Relaxed structures: P

In pure P, every P atom was replaced by As or Sb. Each began in the structure of P, and the atoms and the lattice relaxed within its symmetry.

P (Pmna), unstable to distortion according to a learned potential, relaxed in rev-vdW-DF2 (VASP):
{"group": "Pmna", "cell": {"a": 3.354, "b": 5.392, "c": 4.125}, "sites": [["P", "4h", 0, 0.2071, 0.9308]]}

P (Pmna), unstable to distortion according to a learned potential, relaxed in r2SCAN+D3(BJ) (GPAW) (doubtful: it relaxed to a cell whose proportions differ from the given one's by over 8%):
{"group": "Pmna", "cell": {"a": 3.294, "b": 5.621, "c": 4.431}, "sites": [["P", "4h", 0, 0.1896, 0.9163]]}

As (Imma), unstable to distortion according to a learned potential, relaxed in rev-vdW-DF2 (VASP):
{"group": "Imma", "cell": {"a": 3.763, "b": 5.513, "c": 4.185}, "sites": [["As", "4e", 0, 0.25, 0.9502]]}

As (Imma), unstable to distortion according to a learned potential, relaxed in HSE06+D3(BJ) (VASP):
{"group": "Imma", "cell": {"a": 3.663, "b": 5.372, "c": 4.028}, "sites": [["As", "4e", 0, 0.25, 0.9525]]}

Sb (Imma), relaxed in rev-vdW-DF2 (VASP):
{"group": "Imma", "cell": {"a": 4.323, "b": 6.259, "c": 4.568}, "sites": [["Sb", "4e", 0, 0.25, 0.9644]]}

Sb (Imma), relaxed in r2SCAN+D3(BJ) (GPAW):
{"group": "Imma", "cell": {"a": 4.239, "b": 6.22, "c": 4.551}, "sites": [["Sb", "4e", 0, 0.25, 0.9628]]}

Sb (Imma), relaxed in HSE06+D3(BJ) (VASP):
{"group": "Imma", "cell": {"a": 4.22, "b": 6.071, "c": 4.412}, "sites": [["Sb", "4e", 0, 0.25, 0.9672]]}
